Computed properties of CsNa5H4F2 (Cmmm)

This crystal was modelled from Cs3H2F (I4/mmm) by replacing 83.3% of the Cs by Na in an ordered pattern.

How was it computed?
r2SCAN: meta-GGA DFT (our DFT code), gave the structure
HSE06: hybrid DFT (Quantum ESPRESSO), at the r2SCAN geometry
PBEsol: plane-wave DFT (our DFT code), relaxed for itself

Computing times, on virtual CPUs of a shared AMD EPYC server
Method | k-points | One run
r2SCAN (our DFT code) | 4×5×5 | 32 s on 1 CPU
PBEsol (our DFT code) | 4×5×5 | 25 s on 1 CPU
HISS (our DFT code) | 3×3×3 | 38 s on 1 CPU
HSE06 (Quantum ESPRESSO) | 3×3×3 | not given
One run is the wall time to compute the 12-atom cell from scratch, at fixed geometry with those k-points, plus any analysis of its bands, orbitals and charges, which differs between methods.

A machine-learned potential finds that this structure, once disturbed, distorts and gains at least 46 meV per atom. The HSE06 k-mesh misses a band edge, which was reached by a step of 0.29 eV along the r2SCAN bands.

Where are the atoms?
data_CsNa5H4F2
_symmetry_space_group_name_H-M 'Cmmm'
_symmetry_Int_Tables_number 65
_cell_length_a 5.361
_cell_length_b 14.698
_cell_length_c 5.299
_cell_angle_alpha 90
_cell_angle_beta 90
_cell_angle_gamma 90
loop_
_atom_site_label
_atom_site_fract_x
_atom_site_fract_y
_atom_site_fract_z
H1 0 0.1584 0
H2 0 0.3101 0.5
F1 0 0.5 0
F2 0 0 0.5
Na1 0 0 0
Cs1 0 0.5 0.5
Na2 0 0.3295 0
Na3 0 0.1635 0.5

What is known of its stability?
At 0 K, r2SCAN finds it unstable, with imaginary vibration at the zone centre (down to 233i cm⁻¹).

What does the calculation predict?
Property | r2SCAN | HSE06 | PBEsol
Band gap (eV) | 3.68 | 4.16 | 3.10
Formation energy (eV/atom) | −1.025 | n/a | −0.924
Volume per atom (Å³) | 17.40 | n/a | 17.16
Harmonic-mean electron mass (m_e) | 1.795 | n/a | n/a
Harmonic-mean hole mass (m_e) | 1.05 | n/a | 0.99

In r2SCAN the gap is indirect; the valence edge is mainly H s. Local-orbital LDA in the program SIESTA disagrees on the harmonic-mean electron mass, giving 2.342 m_e.